Relaxed structures: In3Se3S

In In3Se3S, every In atom was replaced by Al, Fe or Ga. Each began in the structure of In3Se3S, and the atoms and the lattice relaxed within its symmetry.

In3Se3S (R-3m), relaxed in TM (VASP):
{"group": "R-3m", "cell": {"a": 8.003, "c": 19.897}, "sites": [["In", "3b", 0, 0, 0.5], ["In", "6c", 0, 0, 0.1368], ["In", "9e", 0, 0.5, 0], ["S", "6c", 0, 0, 0.2642], ["Se", "18h", 0.017, 0.5085, 0.2517]]}

In3Se3S (R-3m), relaxed in HSE06 (our DFT code):
{"group": "R-3m", "cell": {"a": 8.062, "c": 19.954}, "sites": [["In", "3b", 0, 0, 0.5], ["In", "6c", 0, 0, 0.1363], ["In", "9e", 0, 0.5, 0], ["S", "6c", 0, 0, 0.2645], ["Se", "18h", 0.0196, 0.5098, 0.2517]]}

In3Se3S (R-3m), relaxed in LDA (CP2K):
{"group": "R-3m", "cell": {"a": 7.964, "c": 19.694}, "sites": [["In", "3b", 0, 0, 0.5], ["In", "6c", 0, 0, 0.1362], ["In", "9e", 0, 0.5, 0], ["S", "6c", 0, 0, 0.2645], ["Se", "18h", 0.0182, 0.5091, 0.2518]]}

Al3Se3S (R-3m), relaxed in PBEsol (our DFT code):
{"group": "R-3m", "cell": {"a": 7.366, "c": 18.251}, "sites": [["Al", "3b", 0, 0, 0.5], ["Al", "6c", 0, 0, 0.1375], ["Al", "9e", 0, 0.5, 0], ["S", "6c", 0, 0, 0.2636], ["Se", "18h", 0.0145, 0.5073, 0.2509]]}

Al3Se3S (R-3m), relaxed in TM (VASP):
{"group": "R-3m", "cell": {"a": 7.318, "c": 18.253}, "sites": [["Al", "3b", 0, 0, 0.5], ["Al", "6c", 0, 0, 0.1384], ["Al", "9e", 0, 0.5, 0], ["S", "6c", 0, 0, 0.2636], ["Se", "18h", 0.0135, 0.5068, 0.2509]]}

Al3Se3S (R-3m), relaxed in HSE06 (our DFT code):
{"group": "R-3m", "cell": {"a": 7.37, "c": 18.273}, "sites": [["Al", "3b", 0, 0, 0.5], ["Al", "6c", 0, 0, 0.1373], ["Al", "9e", 0, 0.5, 0], ["S", "6c", 0, 0, 0.263], ["Se", "18h", 0.0143, 0.5071, 0.2508]]}

Fe3Se3S (R-3m), spin-polarized, unstable to distortion according to a learned potential, relaxed in PBEsol (our DFT code) (doubtful):
{"group": "R-3m", "cell": {"a": 6.776, "c": 17.302}, "sites": [["Fe", "3b", 0, 0, 0.5], ["Fe", "6c", 0, 0, 0.1384], ["Fe", "9e", 0, 0.5, 0], ["S", "6c", 0, 0, 0.2618], ["Se", "18h", 0.0153, 0.5076, 0.2492]]}

Fe3Se3S (R-3m), spin-polarized, unstable to distortion according to a learned potential, relaxed in HSE06 (our DFT code) (doubtful):
{"group": "R-3m", "cell": {"a": 7.458, "c": 18.152}, "sites": [["Fe", "3b", 0, 0, 0.5], ["Fe", "6c", 0, 0, 0.1358], ["Fe", "9e", 0, 0.5, 0], ["S", "6c", 0, 0, 0.2612], ["Se", "18h", 0.0136, 0.5068, 0.2494]]}

Ga3Se3S (R-3m), relaxed in PBEsol (our DFT code) (doubtful: two programs disagree under PBEsol):
{"group": "R-3m", "cell": {"a": 7.512, "c": 18.368}, "sites": [["Ga", "3a", 0, 0, 0], ["Ga", "6c", 0, 0, 0.365], ["Ga", "9d", 0, 0.5, 0.5], ["S", "6c", 0, 0, 0.2386], ["Se", "18h", 0.0147, 0.5073, 0.7511]]}

Ga3Se3S (R-3m), relaxed in TM (VASP):
{"group": "R-3m", "cell": {"a": 7.457, "c": 18.508}, "sites": [["Ga", "3b", 0, 0, 0.5], ["Ga", "6c", 0, 0, 0.1396], ["Ga", "9e", 0, 0.5, 0], ["S", "6c", 0, 0, 0.2632], ["Se", "18h", 0.012, 0.506, 0.2504]]}

Ga3Se3S (R-3m), relaxed in HSE06 (our DFT code):
{"group": "R-3m", "cell": {"a": 7.548, "c": 18.429}, "sites": [["Ga", "3a", 0, 0, 0], ["Ga", "6c", 0, 0, 0.3656], ["Ga", "9d", 0, 0.5, 0.5], ["S", "6c", 0, 0, 0.2393], ["Se", "18h", 0.0147, 0.5074, 0.7511]]}

Ga3Se3S (R-3m), relaxed in LDA (CP2K):
{"group": "R-3m", "cell": {"a": 7.459, "c": 18.289}, "sites": [["Ga", "3b", 0, 0, 0.5], ["Ga", "6c", 0, 0, 0.1355], ["Ga", "9e", 0, 0.5, 0], ["S", "6c", 0, 0, 0.2619], ["Se", "18h", 0.0147, 0.5073, 0.2511]]}
